Relaxed structures: Ru4GeSi3

One point defect at a time was put into Ru4GeSi3: Ru vacancy (next to 1 Ge, 6 Ru and 6 Si); H interstitial. The perfect cell has 32 atoms. Its lattice was held, and the atoms relaxed.

A neutral H interstitial in Ru4GeSi3 (R3), 32-atom cell, relaxed in PBEsol (VASP):
33
Lattice="0 7.6876 2.7512 6.6576 -3.8438 2.7512 6.6576 3.8438 -2.7512" pbc="T T T"
Si 8.291 3.547 -1.821
Si 6.081 5.418 -1.831
Ru 7.52 1.43 -1.006
Ru 4.152 4.296 -1.011
Ru 8.302 5.787 -0.988
Ge 3.258 1.848 -0.054
Ge 9.989 1.929 -0.061
Ge 6.659 7.678 -0.054
H 5.025 3.135 0.101
Ru 6.667 3.839 0.288
Si 5.594 10.207 0.838
Si 5.579 -1.289 0.926
Si 8.313 -0.3 0.933
Si 6.14 1.483 0.949
Si 2.246 4.482 0.934
Si 8.929 4.492 0.944
Si 4.974 5.508 0.939
Si 11.635 5.472 0.921
Si 2.756 7.324 0.921
Si 9.397 7.344 0.932
Ru 7.513 -2.425 1.749
Ru 10.859 3.348 1.749
Ru 4.173 3.355 1.738
Ru 0.8 6.219 1.745
Ru 11.633 7.721 1.725
Ru 4.138 0.462 1.753
Ru 8.338 1.944 1.753
Ru 7.459 6.226 1.756
Ru 4.988 7.735 1.754
Ge 6.662 3.839 2.701
Ru 6.662 -0.007 3.02
Ru 3.324 5.772 3.018
Ru 9.982 5.763 3.024
